Relaxed structures: Ga7N4P3

The amount of Si in Ga7N4P3 was varied, by putting it in place of one P atom (site 2 of 3) in cells of 42 and 28 atoms. In each cell the atoms and the lattice relaxed.

Ga7N4P3 (R3m), relaxed in r2SCAN (our DFT code):
{"group": "R3m", "cell": {"a": 3.469, "c": 60.016}, "sites": [["Ga", "3a", 0, 0, 0.1386], ["Ga", "3a", 0, 0, 0.2913], ["Ga", "3a", 0, 0, 0.4168], ["Ga", "3a", 0, 0, 0.5827], ["Ga", "3a", 0, 0, 0.7082], ["Ga", "3a", 0, 0, 0.8605], ["Ga", "3a", 0, 0, 0.9997], ["N", "3a", 0, 0, 0.2588], ["N", "3a", 0, 0, 0.3844], ["N", "3a", 0, 0, 0.6759], ["N", "3a", 0, 0, 0.9673], ["P", "3a", 0, 0, 0.1002], ["P", "3a", 0, 0, 0.5436], ["P", "3a", 0, 0, 0.8219]]}

Ga7N4P3 (R3m), relaxed in BEEF-vdW (VASP):
{"group": "R3m", "cell": {"a": 3.523, "c": 60.864}, "sites": [["Ga", "3a", 0, 0, 0.0003], ["Ga", "3a", 0, 0, 0.1396], ["Ga", "3a", 0, 0, 0.2916], ["Ga", "3a", 0, 0, 0.4176], ["Ga", "3a", 0, 0, 0.5829], ["Ga", "3a", 0, 0, 0.7089], ["Ga", "3a", 0, 0, 0.8612], ["N", "3a", 0, 0, 0.0327], ["N", "3a", 0, 0, 0.324], ["N", "3a", 0, 0, 0.6153], ["N", "3a", 0, 0, 0.7414], ["P", "3a", 0, 0, 0.1782], ["P", "3a", 0, 0, 0.4567], ["P", "3a", 0, 0, 0.8997]]}

Ga7N4P3 (R3m), relaxed in HSE06 (our DFT code):
{"group": "R3m", "cell": {"a": 3.468, "c": 60.167}, "sites": [["Ga", "3a", 0, 0, 0.0003], ["Ga", "3a", 0, 0, 0.1394], ["Ga", "3a", 0, 0, 0.2919], ["Ga", "3a", 0, 0, 0.4171], ["Ga", "3a", 0, 0, 0.5834], ["Ga", "3a", 0, 0, 0.7086], ["Ga", "3a", 0, 0, 0.8614], ["N", "3a", 0, 0, 0.0326], ["N", "3a", 0, 0, 0.3241], ["N", "3a", 0, 0, 0.6157], ["N", "3a", 0, 0, 0.741], ["P", "3a", 0, 0, 0.1781], ["P", "3a", 0, 0, 0.4562], ["P", "3a", 0, 0, 0.8999]]}

Si substituting for P (site 2 of 3) in Ga7N4P3 (R3m), 11.1% Si, relaxed in r2SCAN (our DFT code):
42
Lattice="-5.1843 -2.9931 0.0001 5.1834 -2.9916 -0.0001 1.7276 0.9974 20.1528" pbc="T T T"
Ga -1.728 -2.993 0.02
Ga 1.727 -2.992 0.02
Ga 0 0 0.018
N -1.728 -2.993 1.964
N 1.727 -2.992 1.964
N 0 0 1.961
Ga -3.458 -1.996 2.53
Ga 0 -1.993 2.53
Ga 3.457 -1.995 2.53
N -3.46 -1.997 4.477
N 0 -1.991 4.477
N 3.459 -1.996 4.477
Ga -0.001 -3.983 5.052
Ga -1.734 -1.001 5.052
Ga 1.733 -1 5.052
P 0 -3.981 7.397
P -1.736 -1.002 7.397
P 1.736 -1.002 7.397
Ga -1.729 -2.993 8.426
Ga 1.727 -2.992 8.426
Ga -0.001 0 8.383
Si 0 0 10.707
P -1.729 -2.993 10.769
P 1.727 -2.992 10.769
Ga -3.472 -2.004 11.822
Ga -0.001 -1.978 11.823
Ga 3.47 -2.004 11.822
P -3.447 -1.99 14.125
P 0 -2.006 14.125
P 3.446 -1.989 14.125
Ga -0.001 -3.998 15.142
Ga -1.722 -0.994 15.142
Ga 1.721 -0.994 15.142
N -0.001 -3.993 17.087
N -1.726 -0.996 17.087
N 1.724 -0.996 17.087
Ga -1.729 -2.993 17.656
Ga 1.727 -2.992 17.656
Ga -0.001 0 17.661
N -1.729 -2.993 19.598
N 1.727 -2.992 19.598
N -0.001 0 19.601

Si substituting for P (site 2 of 3) in Ga7N4P3 (R3m), 11.1% Si, relaxed in PBEsol (our DFT code):
42
Lattice="-5.1684 -2.9839 -0.0002 5.1679 -2.9832 0.0001 1.7232 0.9949 20.1748" pbc="T T T"
Ga -1.723 -2.984 0.02
Ga 1.722 -2.983 0.02
Ga 0 0 0.017
N -1.723 -2.984 1.967
N 1.722 -2.983 1.967
N 0 0 1.963
Ga -3.447 -1.99 2.531
Ga 0 -1.987 2.531
Ga 3.447 -1.99 2.531
N -3.449 -1.991 4.48
N 0 -1.984 4.48
N 3.449 -1.991 4.48
Ga 0 -3.971 5.053
Ga -1.729 -0.998 5.053
Ga 1.729 -0.998 5.053
P 0 -3.964 7.396
P -1.734 -1.001 7.396
P 1.735 -1.001 7.396
Ga -1.723 -2.984 8.442
Ga 1.722 -2.983 8.442
Ga 0 0 8.382
Si 0 0 10.705
P -1.723 -2.984 10.776
P 1.723 -2.983 10.776
Ga -3.464 -2 11.842
Ga 0 -1.968 11.843
Ga 3.463 -1.999 11.843
P -3.435 -1.983 14.138
P 0 -2.001 14.139
P 3.435 -1.983 14.139
Ga 0 -3.987 15.166
Ga -1.715 -0.99 15.166
Ga 1.715 -0.99 15.166
N 0 -3.981 17.112
N -1.719 -0.993 17.112
N 1.72 -0.992 17.112
Ga -1.722 -2.984 17.677
Ga 1.723 -2.983 17.677
Ga 0 0 17.682
N -1.722 -2.984 19.621
N 1.723 -2.983 19.621
N 0 0 19.625

Si substituting for P (site 2 of 3) in Ga7N4P3 (R3m), 11.1% Si, relaxed in BEEF-vdW (VASP):
42
Lattice="-5.2675 -3.0412 0.0014 5.2649 -3.0367 -0.0007 1.7517 1.0113 20.4406" pbc="T T T"
Ga -1.756 -3.039 0.022
Ga 1.755 -3.038 0.022
Ga 0.001 0.001 0.02
N -1.756 -3.04 1.994
N 1.755 -3.038 1.993
N 0.001 0.001 1.991
Ga -3.512 -2.028 2.58
Ga 0 -2.024 2.58
Ga 3.513 -2.025 2.579
N -3.514 -2.029 4.555
N 0 -2.022 4.555
N 3.514 -2.026 4.554
Ga 0 -4.046 5.149
Ga -1.76 -1.016 5.149
Ga 1.761 -1.014 5.149
P -0.002 -4.044 7.522
P -1.764 -1.018 7.522
P 1.761 -1.017 7.521
Ga -1.759 -3.041 8.55
Ga 1.751 -3.04 8.549
Ga -0.003 -0.002 8.508
P -1.76 -3.041 10.925
P 1.751 -3.04 10.924
Si -0.004 -0.002 10.862
Ga -3.533 -2.04 11.983
Ga -0.005 -2.01 11.983
Ga 3.522 -2.036 11.982
P -3.506 -2.024 14.318
P -0.005 -2.041 14.318
P 3.495 -2.021 14.317
Ga -0.007 -4.064 15.337
Ga -1.754 -1.013 15.337
Ga 1.742 -1.011 15.336
N -0.006 -4.058 17.312
N -1.757 -1.014 17.312
N 1.748 -1.013 17.311
Ga -1.76 -3.042 17.902
Ga 1.751 -3.04 17.901
Ga -0.004 -0.002 17.905
N -1.76 -3.042 19.87
N 1.75 -3.04 19.869
N -0.004 -0.002 19.873

Si substituting for P (site 2 of 3) in Ga7N4P3 (R3m), 16.7% Si, relaxed in r2SCAN (our DFT code):
28
Lattice="-1.7292 -2.9857 0.0016 -3.4503 -0.0047 0.0016 1.7456 1.0078 -40.4688" pbc="T T T"
Ga -3.434 -1.982 -40.363
N -3.435 -1.983 -38.416
Ga -1.709 -0.987 -37.852
N -1.71 -0.987 -35.901
Ga 0.016 0.009 -35.333
P 0.015 0.009 -32.983
Ga -3.44 -1.986 -31.978
P -3.439 -1.985 -29.663
Ga -1.714 -0.99 -28.652
P -1.713 -0.989 -26.348
Ga 0.012 0.007 -25.33
N 0.012 0.007 -23.389
Ga -3.441 -1.987 -22.809
N -3.443 -1.988 -20.872
Ga -1.716 -0.991 -20.293
N -1.717 -0.992 -18.352
Ga 0.009 0.005 -17.779
N 0.008 0.004 -15.835
Ga -3.445 -1.989 -15.253
P -3.446 -1.99 -12.908
Ga -1.724 -0.995 -11.868
Si -1.72 -0.993 -9.489
Ga 0 0 -8.232
P 0.004 0.002 -5.948
Ga -3.451 -1.993 -4.927
N -3.451 -1.993 -2.98
Ga -1.725 -0.996 -2.412
N -1.726 -0.997 -0.468

Si substituting for P (site 2 of 3) in Ga7N4P3 (R3m), 16.7% Si, relaxed in PBEsol (our DFT code):
28
Lattice="-1.7204 -2.9763 0.0007 -3.4378 -0.0017 0.0007 1.7273 0.9972 -40.5266" pbc="T T T"
Ga -3.431 -1.981 -40.417
N -3.432 -1.981 -38.468
Ga -1.712 -0.989 -37.904
N -1.713 -0.989 -35.951
Ga 0.006 0.004 -35.384
P 0.006 0.003 -33.037
Ga -3.434 -1.982 -32.021
P -3.433 -1.982 -29.711
Ga -1.714 -0.99 -28.689
P -1.714 -0.989 -26.389
Ga 0.005 0.003 -25.361
N 0.005 0.003 -23.419
Ga -3.434 -1.982 -22.846
N -3.434 -1.983 -20.903
Ga -1.715 -0.99 -20.329
N -1.716 -0.991 -18.383
Ga 0.003 0.002 -17.815
N 0.003 0.002 -15.865
Ga -3.436 -1.984 -15.291
P -3.436 -1.984 -12.944
Ga -1.718 -0.992 -11.887
Si -1.716 -0.991 -9.513
Ga 0.001 0 -8.234
P 0.002 0.001 -5.956
Ga -3.438 -1.985 -4.92
N -3.438 -1.985 -2.977
Ga -1.718 -0.992 -2.407
N -1.719 -0.993 -0.463
